Relaxed structures: ScPSe2Te2

In ScPSe2Te2, every P atom was replaced by As, Sb or Ta. Each began in the structure of ScPSe2Te2, and the atoms and the lattice relaxed within its symmetry.

ScPSe2Te2 (P-6m2), unstable to distortion according to a learned potential, relaxed in PBE+D3(BJ) (VASP):
{"group": "P-6m2", "cell": {"a": 3.69, "c": 12.063}, "sites": [["P", "1c", "1/3", "2/3", 0], ["Sc", "1f", "2/3", "1/3", 0.5], ["Se", "2h", "1/3", "2/3", 0.3674], ["Te", "2i", "2/3", "1/3", 0.1522]]}

ScAsSe2Te2 (P-6m2), held on the lattice of ScPSe2Te2, relaxed in PBE+D3(BJ) (VASP):
{"group": "P-6m2", "cell": {"a": 3.69, "c": 12.063}, "sites": [["As", "1c", "1/3", "2/3", 0], ["Sc", "1f", "2/3", "1/3", 0.5], ["Se", "2h", "1/3", "2/3", 0.3684], ["Te", "2i", "2/3", "1/3", 0.1594]]}
